Relaxed structures: La3NPSb

Films of La3NPSb were cut with (001), (010) or (110) faces. Each has the bulk's composition, and bare surfaces. Indices refer to the conventional cell of the ordered crystal (P21/m). The in-plane lattice was held at the bulk's, and all atoms relaxed.

The (001) surface of La3NPSb (P21/m), 9.2 Å film, relaxed in r2SCAN:
12
Lattice="9.0183 0 0 0 4.3645 0 0 0 19.5547" pbc="T T F"
P 8.84 3.273 6.535
La 6.876 1.091 6.595
La 1.96 1.091 6.658
Sb 4.58 3.273 7.226
N 1.69 1.091 8.808
La 0.807 3.273 9.602
La 3.728 1.091 9.953
N 2.845 3.273 10.746
Sb 8.974 1.091 12.329
La 2.575 3.273 12.897
P 4.713 1.091 13.02
La 6.678 3.273 12.96

The (001) surface of La3NPSb (P21/m), 9.2 Å film, relaxed in PBEsol:
12
Lattice="8.8673 0 0 0 4.2939 0 0 0 19.5547" pbc="T T F"
P 8.744 3.22 6.555
La 1.976 1.073 6.672
La 6.808 1.073 6.683
Sb 4.525 3.22 7.304
N 1.662 1.073 8.816
La 0.779 3.22 9.58
La 3.68 1.073 9.975
N 2.797 3.22 10.739
Sb 8.802 1.073 12.25
La 2.483 3.22 12.883
La 6.519 3.22 12.872
P 4.583 1.073 13

The (010) surface of La3NPSb (P21/m), 12.9 Å film, relaxed in r2SCAN:
36
Lattice="9.6448 0.0365 0 -2.068 8.7781 0 0 0 23.7337" pbc="T T F"
La 4.262 8.296 6.508
Sb 2.059 2.846 6.582
La 5.475 3.577 6.561
N 7.607 3.796 6.636
La -0.969 5.745 6.636
P 1.779 7.404 6.59
Sb 5.693 6.27 8.387
La 3.057 0.619 8.539
P 5.898 1.421 8.548
La 8.748 2.927 8.595
N -0.205 5.173 8.641
La 2.096 5.312 8.634
La 5.556 3.5 10.766
N 7.787 3.655 10.762
La -1.154 5.835 10.809
La 4.399 8.224 10.781
Sb 1.996 2.719 10.905
P 1.667 7.411 10.852
Sb 5.581 6.095 12.829
P 5.91 1.404 12.881
La 8.73 2.98 12.924
La 3.178 0.59 12.953
N -0.21 5.16 12.972
La 2.021 5.314 12.968
La 5.48 3.503 15.099
N 7.782 3.641 15.093
La -1.171 5.888 15.138
P 1.679 7.394 15.186
La 4.519 8.195 15.194
Sb 1.884 2.545 15.347
P 5.797 1.411 17.144
La 8.546 3.069 17.098
N -0.031 5.019 17.098
La 3.315 0.519 17.226
La 2.102 5.238 17.173
Sb 5.518 5.969 17.151

The (010) surface of La3NPSb (P21/m), 12.9 Å film, relaxed in PBEsol:
36
Lattice="9.4736 -0.0006 0 -2.0645 8.6236 0 0 0 23.7337" pbc="T T F"
La 5.321 3.472 6.625
P 1.793 7.241 6.622
La 4.254 8.161 6.594
Sb 1.951 2.741 6.695
N 7.45 3.687 6.697
La -0.968 5.662 6.689
Sb 5.592 6.111 8.466
La 2.988 0.513 8.589
P 5.766 1.379 8.61
La 8.56 2.827 8.653
N -0.215 5.108 8.686
La 2.079 5.21 8.682
La 5.393 3.427 10.782
N 7.628 3.552 10.781
La -1.147 5.759 10.828
La 4.333 8.088 10.804
Sb 1.934 2.646 10.888
P 1.643 7.254 10.86
Sb 5.475 5.977 12.845
La 3.076 0.535 12.93
P 5.766 1.369 12.874
La 8.556 2.864 12.906
N -0.219 5.071 12.953
La 2.016 5.196 12.952
N 7.624 3.515 15.048
La 5.33 3.413 15.052
La -1.151 5.796 15.08
P 1.643 7.244 15.123
La 4.421 8.11 15.144
Sb 1.818 2.512 15.268
La 8.377 2.961 17.044
N -0.041 4.936 17.037
Sb 5.458 5.882 17.039
La 3.155 0.462 17.139
P 5.616 1.382 17.111
La 2.088 5.151 17.109

The (110) surface of La3NPSb (P21/m), 11.5 Å film, relaxed in r2SCAN:
36
Lattice="9.6448 0.0327 0 -2.068 9.8033 0 0 0 24.0832" pbc="T T F"
Sb 2.14 1.898 6.593
La 5.537 2.387 6.719
N 7.632 2.699 7.084
La 1.013 8.939 7.58
P 3.812 9.526 7.8
La 8.479 4.528 8.009
La 8.731 1.093 8.445
P 1.478 6.219 8.597
La 4.182 6.899 8.89
N -0.225 3.121 9.48
La 2.058 3.283 9.462
Sb 5.566 4.098 9.644
Sb -0.092 9.795 10.436
La 5.542 0.726 10.631
N 7.781 0.828 10.728
La 1.015 6.922 11.39
P 3.783 7.657 11.638
La 8.492 2.792 11.726
P 1.699 4.189 12.445
La 6.635 9.088 12.357
La 4.468 4.925 12.693
N -0.231 1.215 13.356
La 2.008 1.318 13.452
Sb 5.575 2.052 13.647
Sb -0.083 7.749 14.439
La 3.424 8.564 14.621
N 5.707 8.726 14.603
La 1.3 4.948 15.193
P 4.005 5.628 15.486
La 8.464 0.983 15.638
La 6.648 7.351 16.074
P 1.67 2.321 16.284
La 4.469 2.908 16.503
N 7.495 9.181 16.999
La -0.055 9.46 17.365
Sb 5.41 0.146 17.49

The (110) surface of La3NPSb (P21/m), 11.5 Å film, relaxed in PBEsol:
36
Lattice="9.4736 -0.0005 0 -2.0645 9.6335 0 0 0 24.0832" pbc="T T F"
Sb 2.077 1.879 6.69
La 5.399 2.391 6.796
N 7.494 2.684 7.15
La 0.956 8.759 7.613
P 3.697 9.398 7.857
La 8.326 4.493 8.086
La 8.559 1.07 8.495
P 1.497 6.114 8.62
La 4.157 6.809 8.941
N -0.224 3.112 9.54
La 2.052 3.241 9.525
Sb 5.474 4.009 9.707
Sb -0.143 9.615 10.435
La 5.398 0.712 10.66
N 7.637 0.791 10.741
La 0.947 6.765 11.373
P 3.67 7.519 11.642
La 8.335 2.74 11.754
La 6.484 8.874 12.33
P 1.675 4.095 12.441
La 4.398 4.85 12.71
N -0.228 1.19 13.343
La 2.011 1.269 13.424
Sb 5.488 2 13.648
Sb -0.129 7.606 14.376
N 5.569 8.503 14.544
La 3.293 8.374 14.558
La 1.188 4.806 15.142
P 3.848 5.501 15.463
La 8.324 0.911 15.588
La 6.492 7.121 15.998
P 1.648 2.217 16.226
La 4.389 2.856 16.47
N 7.325 8.93 16.933
La -0.054 9.224 17.287
Sb 5.333 0.102 17.393
